SrAg3Ga (I4mm)

The starting structure is a calculated one from the Alexandria database (agm003719475).

How was it computed?
The geometry is from r2SCAN (our DFT code, 500 eV cutoff) under symmetry constraints. Single-point runs followed with the hybrid HISS (our DFT code). Values from PBEsol (our DFT code) and the machine-learned potential MACE-MPA-0 follow a separate relaxation.

Computing times, on virtual CPUs of a shared AMD EPYC server
Method | k-points | One run
r2SCAN (our DFT code) | 9×9×9 | 66 s on 1 CPU
r2SCAN (VASP) | 9×9×9 | not given
PBEsol (our DFT code) | 9×9×9 | 34 s on 1 CPU
MS-B86bl (VASP) | 9×9×9 | not given
r2SCAN+SOC (our DFT code) | 9×9×9 | 64 s on 2 CPUs
HISS (our DFT code) | 9×9×9 | 71 s on 8 CPUs
HSE06 (our DFT code) | 9×9×9 | 67 s on 8 CPUs
MACE-MPA-0 | n/a | under 1 s on 1 CPU
One run is the wall time to compute the 5-atom cell from scratch, at fixed geometry with those k-points, plus any analysis of its bands, orbitals and charges, which differs between methods.

HISS tends to make a metal's bands too wide and its moments too large, so a GGA is often nearer to measurement. HISS is a doubly range-separated hybrid on PBE, with exact exchange only at middle range. The density of states is a broadened average over interpolated bands, and can be 20% or more from the value at the Fermi level itself.

Where are the atoms?
The crystal is tetragonal (I4mm). Its primitive cell in POSCAR format:
SrAg3Ga
1.0
0 -4.7749 0
-4.7749 0 0
2.3874 -2.3874 -4.9748
Ga Sr Ag
1 1 3
Direct
0.6391 0.3609 0.7218
0.9968 0.0032 0.0064
0.3836 0.6164 0.2329
0.7401 0.7599 0.5198
0.2401 0.2599 0.5198

What does the calculation predict?
Property | Method and value
Formation energy (eV/atom) | r2SCAN gives −0.233, PBEsol gives −0.222, MACE-MPA-0 gives −0.251
Volume per atom (Å³) | r2SCAN gives 22.68, PBEsol gives 21.98, MACE-MPA-0 gives 23.56
Bulk modulus (GPa) | PBEsol gives 65, MACE-MPA-0 gives 45
Density of states at E_F (states/eV per atom) | r2SCAN gives 0.45, PBEsol gives 0.47, HISS gives 0.38
Highest phonon at Γ (cm⁻¹) | PBEsol gives 188, MACE-MPA-0 gives 157

It has no band gap in r2SCAN. It has none in HISS or HSE06 either.

What is known of its stability?
At 0 K, PBEsol finds no imaginary vibration at the zone centre, though MACE-MPA-0 finds a vibration that is very soft or unstable.